Relaxed structures: SnO

A uniaxial stress strained a sheet of SnO in its plane, at right angles to a shortest lattice vector. Positive strain is tensile. The atoms and the rest of the lattice relaxed, so that the only stress is the imposed one.

A sheet of SnO, +0.75% uniaxial strain in its plane, at right angles to a shortest lattice vector, relaxed in PBE (VASP):
4
Lattice="0 3.8199 0 -3.8783 0 0 0 0 15.3202" pbc="T T F"
Sn 0 1.91 6.481
O -1.939 1.91 7.645
O 0 0 7.675
Sn -1.939 0 8.84

A sheet of SnO, +1.5% uniaxial strain in its plane, at right angles to a shortest lattice vector, relaxed in PBE (VASP):
4
Lattice="0 3.7897 0 -3.9072 0 0 0 0 15.3202" pbc="T T F"
Sn 0 1.895 6.481
O -1.954 1.895 7.629
O 0 0 7.691
Sn -1.954 0 8.84

A sheet of SnO, +2.25% uniaxial strain in its plane, at right angles to a shortest lattice vector, relaxed in PBE (VASP):
4
Lattice="0 3.7598 0 -3.936 0 0 0 0 15.3202" pbc="T T F"
Sn 0 1.88 6.481
O -1.968 1.88 7.613
O 0 0 7.707
Sn -1.968 0 8.839

A sheet of SnO, +2.25% uniaxial strain in its plane, at right angles to a shortest lattice vector, other dimensions held, relaxed in PBE (VASP):
4
Lattice="0 3.8494 0 -3.936 0 0 0 0 15.3202" pbc="T T F"
Sn 0 1.925 6.495
O -1.968 1.925 7.638
O 0 0 7.682
Sn -1.968 0 8.825
